Crystal record: Pb2NCl (P-4m2)

Pb2NCl was modelled from Pt2NBr (P-4m2; itself made from PtS by substitution) by replacing Br by Cl, then replacing Pt by Pb.

How was it computed?
The geometry is from PBEsol (VASP, 520 eV cutoff) under symmetry constraints. Values from the machine-learned potential PET-OMat-S follow a separate relaxation.

Computing times, on virtual CPUs of a shared server
Method | k-points | One run
PBEsol (VASP) | 10×10×5 | 47 s on 1 CPU
r2SCAN (VASP) | 10×10×5 | 3.8 min on 1 CPU
HSE06 (VASP) | 6×6×3 | 3.3 min on 12 CPUs
PET-OMat-S | n/a | under 1 s on 1 CPU
One run is the wall time to compute the 4-atom cell from scratch, at fixed geometry with those k-points, plus any analysis of its bands, orbitals and charges, which differs between methods.

A machine-learned potential finds that this structure, once disturbed, distorts and gains at least 138 meV per atom. The density of states is a broadened average over interpolated bands, and can be 20% or more from the value at the Fermi level itself. The Fermi velocity is from interpolated bands, which at times puts it 10 to 20% too low.

Where are the atoms?
The crystal is tetragonal (P-4m2). Its primitive cell in extended XYZ format, in Å:
4
Lattice="3.637 0 0 0 3.637 0 0 0 7.7344" pbc="T T T"
N 0 0 0
Cl 0 0 3.867
Pb 1.818 0 1.448
Pb 0 1.818 6.287

What does the calculation predict?
Formation energy (eV/atom): PBEsol gives 0.054, PET-OMat-S gives −0.016
Volume per atom (Å³): PBEsol gives 25.58, PET-OMat-S gives 27.29
Density of states at E_F (states/eV per atom): PBEsol gives 0.47
Highest phonon at Γ (cm⁻¹): PBEsol gives 387, PET-OMat-S gives 378
Mean Fermi velocity (10⁵ m/s): PBEsol gives 3.5

It has no band gap in PBEsol. Local-orbital LDA in the program SIESTA disagrees on the formation energy, giving −0.218 eV/atom.

What is known of its stability?
At 0 K, PBEsol finds it unstable, with imaginary vibration at the zone centre (down to 67i cm⁻¹). In PBEsol it is unstable against its elements.